Computed properties of K2Na2AsCl (Pmn21)

This crystal was derived from K2Na2PCl (Pmn21; itself made from KNaSe by substitution) by replacing P by As.

How was it computed?
We optimised the atoms and lattice with plane-wave PBEsol in VASP, keeping the symmetry. We then ran r2SCAN (GPAW) on the result. For comparison we relaxed it with the machine-learned potential PET-OMat-S.

Computing times, on virtual CPUs of a shared server
Method | k-points | One run
PBEsol (VASP) | 5×3×3 | not given
r2SCAN (GPAW) | 5×3×3 | 6.9 min on 4 CPUs
PET-OMat-S | n/a | 2.4 s on 1 CPU
One run is the wall time to compute the 12-atom cell from scratch, at fixed geometry with those k-points, plus any analysis of its bands, orbitals and charges, which differs between methods.

Where are the atoms?
The crystal is orthorhombic (Pmn21). Its primitive cell in POSCAR format:
K2Na2AsCl
1.0
4.9322 0 0
0 8.08 0
0 0 8.8746
Na As Cl K
4 2 2 4
Direct
0 0.6153 0.5726
0.5 0.9139 0.4243
0.5 0.3847 0.0726
0 0.0861 0.9243
0 0.9616 0.6018
0.5 0.0384 0.1018
0.5 0.5097 0.4061
0 0.4903 0.9061
0 0.2097 0.3135
0 0.775 0.1817
0.5 0.225 0.6817
0.5 0.7903 0.8135

What is known of its stability?
At 0 K, PBEsol finds no imaginary vibration at the zone centre, though PET-OMat-S finds almost no stiffness against one strain.

What does the calculation predict?
Property | Method and value
Band gap (eV) | PBEsol gives 0.00, r2SCAN gives 0.24
Formation energy (eV/atom) | PBEsol gives −0.822, PET-OMat-S gives −0.873
Volume per atom (Å³) | PBEsol gives 29.47, PET-OMat-S gives 31.38
Bulk modulus (GPa) | PBEsol gives 13
Shear modulus (GPa) | PBEsol gives 7
Debye temperature from elasticity (K) | PBEsol gives 186

It has no band gap in PBEsol.